Relaxed structures: ScPdNi4

One point defect at a time was put into ScPdNi4: Sc vacancy; Pd-on-Ni antisite; Ni-on-Pd antisite. The perfect cell has 24 atoms. Its lattice was held, and the atoms relaxed.

ScPdNi4 (F-43m), relaxed in r2SCAN+rVV10:
{"group": "F-43m", "cell": {"a": 6.682}, "sites": [["Ni", "16e", 0.1245, 0.1245, 0.3755], ["Pd", "4d", 0.25, 0.25, 0.75], ["Sc", "4a", 0, 0, 0]]}

A neutral Sc vacancy in ScPdNi4 (F-43m), 24-atom cell, relaxed in r2SCAN:
{"group": "P-43m", "cell": {"a": 6.706}, "sites": [["Ni", "4e", 0.375, 0.375, 0.375], ["Ni", "12i", 0.1235, 0.1235, 0.3727], ["Pd", "4e", 0.2483, 0.2483, 0.7517], ["Sc", "3c", 0, 0.5, 0.5]]}

A neutral Sc vacancy in ScPdNi4 (F-43m), 24-atom cell, relaxed in PBEsol:
{"group": "P-43m", "cell": {"a": 6.676}, "sites": [["Ni", "4e", 0.3749, 0.3749, 0.3749], ["Ni", "12i", 0.1236, 0.1236, 0.3727], ["Pd", "4e", 0.2483, 0.2483, 0.7517], ["Sc", "3c", 0, 0.5, 0.5]]}

A neutral Sc vacancy in ScPdNi4 (F-43m), 24-atom cell, relaxed in r2SCAN+rVV10:
{"group": "P-43m", "cell": {"a": 6.682}, "sites": [["Ni", "4e", 0.375, 0.375, 0.375], ["Ni", "12i", 0.1234, 0.1234, 0.3725], ["Pd", "4e", 0.2481, 0.2481, 0.7519], ["Sc", "3c", 0, 0.5, 0.5]]}

A neutral Pd-on-Ni antisite in ScPdNi4 (F-43m), 24-atom cell, relaxed in r2SCAN:
{"group": "R3m", "cell": {"a": 9.484, "c": 11.615}, "sites": [["Ni", "9b", 0.0005, 0.5003, 0.6248], ["Ni", "9b", 0.0844, 0.1687, 0.7974], ["Ni", "9b", 0.1672, 0.0836, 0.4518], ["Ni", "18c", 0.0833, 0.416, 0.7925], ["Pd", "3a", 0, 0, 0.2482], ["Pd", "3a", 0, 0, 0.6239], ["Pd", "9b", 0.1696, 0.3391, 0.5834], ["Sc", "3a", 0, 0, 0.0026], ["Sc", "9b", 0.0018, 0.5009, 0.9995]]}

A neutral Pd-on-Ni antisite in ScPdNi4 (F-43m), 24-atom cell, relaxed in PBEsol:
{"group": "R3m", "cell": {"a": 9.442, "c": 11.564}, "sites": [["Ni", "9b", 0.0007, 0.5003, 0.6249], ["Ni", "9b", 0.0842, 0.1685, 0.797], ["Ni", "9b", 0.1673, 0.0837, 0.4521], ["Ni", "18c", 0.0833, 0.4161, 0.7924], ["Pd", "3a", 0, 0, 0.2484], ["Pd", "3a", 0, 0, 0.6239], ["Pd", "9b", 0.1694, 0.3387, 0.5834], ["Sc", "3a", 0, 0, 0.0024], ["Sc", "9b", 0.0017, 0.5008, 0.9996]]}

A neutral Pd-on-Ni antisite in ScPdNi4 (F-43m), 24-atom cell, relaxed in r2SCAN+rVV10:
{"group": "R3m", "cell": {"a": 9.45, "c": 11.573}, "sites": [["Ni", "9b", 0.0005, 0.5003, 0.6247], ["Ni", "9b", 0.0844, 0.1687, 0.7973], ["Ni", "9b", 0.1672, 0.0836, 0.4519], ["Ni", "18c", 0.0833, 0.416, 0.7925], ["Pd", "3a", 0, 0, 0.2482], ["Pd", "3a", 0, 0, 0.6239], ["Pd", "9b", 0.1695, 0.3389, 0.5834], ["Sc", "3a", 0, 0, 0.0025], ["Sc", "9b", 0.0018, 0.5009, 0.9995]]}

A neutral Ni-on-Pd antisite in ScPdNi4 (F-43m), 24-atom cell, relaxed in r2SCAN:
{"group": "P-43m", "cell": {"a": 6.706}, "sites": [["Ni", "1b", 0.5, 0.5, 0.5], ["Ni", "4e", 0.1259, 0.1259, 0.1259], ["Ni", "12i", 0.1292, 0.3762, 0.3762], ["Pd", "3d", 0, 0, 0.5], ["Sc", "4e", 0.2509, 0.2509, 0.7491]]}

A neutral Ni-on-Pd antisite in ScPdNi4 (F-43m), 24-atom cell, relaxed in PBEsol:
{"group": "P-43m", "cell": {"a": 6.676}, "sites": [["Ni", "1b", 0.5, 0.5, 0.5], ["Ni", "4e", 0.1258, 0.1258, 0.1258], ["Ni", "12i", 0.1287, 0.3762, 0.3762], ["Pd", "3d", 0, 0, 0.5], ["Sc", "4e", 0.2509, 0.2509, 0.7491]]}

A neutral Ni-on-Pd antisite in ScPdNi4 (F-43m), 24-atom cell, relaxed in r2SCAN+rVV10:
{"group": "P-43m", "cell": {"a": 6.682}, "sites": [["Ni", "1b", 0.5, 0.5, 0.5], ["Ni", "4e", 0.1259, 0.1259, 0.1259], ["Ni", "12i", 0.1291, 0.3762, 0.3762], ["Pd", "3d", 0, 0, 0.5], ["Sc", "4e", 0.2509, 0.2509, 0.7491]]}
